Relaxed structures: Cd3Ga2SnO8

The amount of N in Cd3Ga2SnO8 was varied, by putting it in place of one O atom (site 4 of 8) in cells of 28 and 14 atoms. In each cell the atoms and the lattice relaxed.

Cd3Ga2SnO8 (Cm), relaxed in LDA (VASP):
{"group": "Cm", "cell": {"a": 17.998, "b": 3.316, "c": 5.892, "beta": 97.1}, "sites": [["Cd", "2a", 0.0156, 0.5, 0.5038], ["Cd", "2a", 0.3307, 0, 0.1219], ["Cd", "2a", 0.3363, 0.5, 0.6187], ["Ga", "2a", 0.1744, 0, 0.3895], ["Ga", "2a", 0.1783, 0.5, 0.8943], ["O", "2a", 0.0667, 0, 0.3197], ["O", "2a", 0.0691, 0.5, 0.8858], ["O", "2a", 0.1683, 0.5, 0.5621], ["O", "2a", 0.1788, 0, 0.0593], ["O", "2a", 0.2817, 0, 0.4343], ["O", "2a", 0.2846, 0.5, 0.9233], ["O", "2a", 0.4502, 0, 0.114], ["O", "2a", 0.4549, 0.5, 0.6744], ["Sn", "2a", 0.0105, 0, 0.999]]}

Cd3Ga2SnO8 (Cm), relaxed in LAK (VASP):
{"group": "Cm", "cell": {"a": 18.317, "b": 3.379, "c": 6.031, "beta": 97.08}, "sites": [["Cd", "2a", 0.0164, 0.5, 0.5059], ["Cd", "2a", 0.3302, 0, 0.1187], ["Cd", "2a", 0.3357, 0.5, 0.6197], ["Ga", "2a", 0.1751, 0, 0.3878], ["Ga", "2a", 0.1771, 0.5, 0.8936], ["O", "2a", 0.067, 0, 0.3155], ["O", "2a", 0.0688, 0.5, 0.8892], ["O", "2a", 0.1679, 0.5, 0.561], ["O", "2a", 0.1788, 0, 0.0585], ["O", "2a", 0.2819, 0, 0.4323], ["O", "2a", 0.2832, 0.5, 0.9218], ["O", "2a", 0.4511, 0, 0.1126], ["O", "2a", 0.4556, 0.5, 0.6826], ["Sn", "2a", 0.0111, 0, 0.001]]}

Cd3Ga2SnO8 (Cm), relaxed in BLYP (SIESTA):
{"group": "Cm", "cell": {"a": 18.485, "b": 3.474, "c": 6.134, "beta": 96.95}, "sites": [["Cd", "2a", 0.0158, 0.5, 0.5061], ["Cd", "2a", 0.3282, 0, 0.1152], ["Cd", "2a", 0.3348, 0.5, 0.6154], ["Ga", "2a", 0.1748, 0, 0.3887], ["Ga", "2a", 0.1784, 0.5, 0.8939], ["O", "2a", 0.0662, 0, 0.3229], ["O", "2a", 0.0689, 0.5, 0.8854], ["O", "2a", 0.1687, 0.5, 0.5605], ["O", "2a", 0.1803, 0, 0.0582], ["O", "2a", 0.2836, 0, 0.4332], ["O", "2a", 0.2855, 0.5, 0.922], ["O", "2a", 0.4498, 0, 0.1214], ["O", "2a", 0.455, 0.5, 0.6759], ["Sn", "2a", 0.0099, 0, 0.0013]]}

N substituting for O (site 4 of 8) in Cd3Ga2SnO8 (Cm), 6.25% N, spin-polarized, relaxed in LDA (VASP):
28
Lattice="0.0007 6.6214 -0.0005 0.6844 3.3112 -5.8627 -9.0085 -1.6563 0.0334" pbc="T T T"
Sn -8.149 4.966 -5.826
Sn -8.128 8.277 -5.824
O -5.104 4.964 -5.486
O -5.162 8.279 -5.52
Cd -2.47 4.964 -5.154
O -0.304 4.961 -5.179
O -0.29 8.283 -5.185
Cd -2.443 8.278 -5.128
O -7.34 1.654 -3.951
O -7.343 4.966 -3.965
Ga -5.464 1.655 -3.553
Ga -5.452 4.966 -3.549
N -3.554 1.652 -3.325
O -3.534 4.968 -3.288
Cd -8.373 3.313 -2.861
Cd -8.376 6.618 -2.86
O -5.712 3.33 -2.534
O -5.718 6.601 -2.533
Cd -2.676 3.275 -2.266
Cd -2.666 6.657 -2.263
O -0.588 3.321 -1.895
O -0.578 6.612 -1.889
O -7.69 0.01 -0.624
Ga -5.722 -0.004 -0.603
O -7.683 3.299 -0.622
Ga -5.722 3.314 -0.602
O -3.81 -0.018 -0.467
O -3.81 3.327 -0.463

N substituting for O (site 4 of 8) in Cd3Ga2SnO8 (Cm), 6.25% N, spin-polarized, relaxed in BLYP (SIESTA):
28
Lattice="-0.0006 6.9469 -0.0001 0.7088 3.4735 -6.1036 -9.2643 -1.7359 0.0434" pbc="T T T"
Sn -8.379 5.209 -6.045
Sn -8.381 8.686 -6.044
O -5.227 5.21 -5.717
O -5.244 8.685 -5.738
Cd -2.571 5.21 -5.392
O -0.317 5.205 -5.352
Cd -2.543 8.687 -5.397
O -0.306 8.687 -5.355
O -7.553 1.738 -4.09
O -7.561 5.209 -4.101
Ga -5.621 1.737 -3.687
Ga -5.601 5.21 -3.688
N -3.643 1.738 -3.465
O -3.606 5.211 -3.432
Cd -8.606 3.478 -2.958
Cd -8.606 6.942 -2.956
O -5.874 3.5 -2.632
O -5.879 6.921 -2.633
Cd -2.762 3.455 -2.371
Cd -2.764 6.969 -2.373
O -0.592 3.48 -1.969
O -0.595 6.939 -1.968
O -7.91 0.001 -0.638
Ga -5.881 -0.002 -0.625
O -7.907 3.474 -0.636
Ga -5.882 3.476 -0.624
O -3.898 -0.004 -0.491
O -3.897 3.479 -0.488
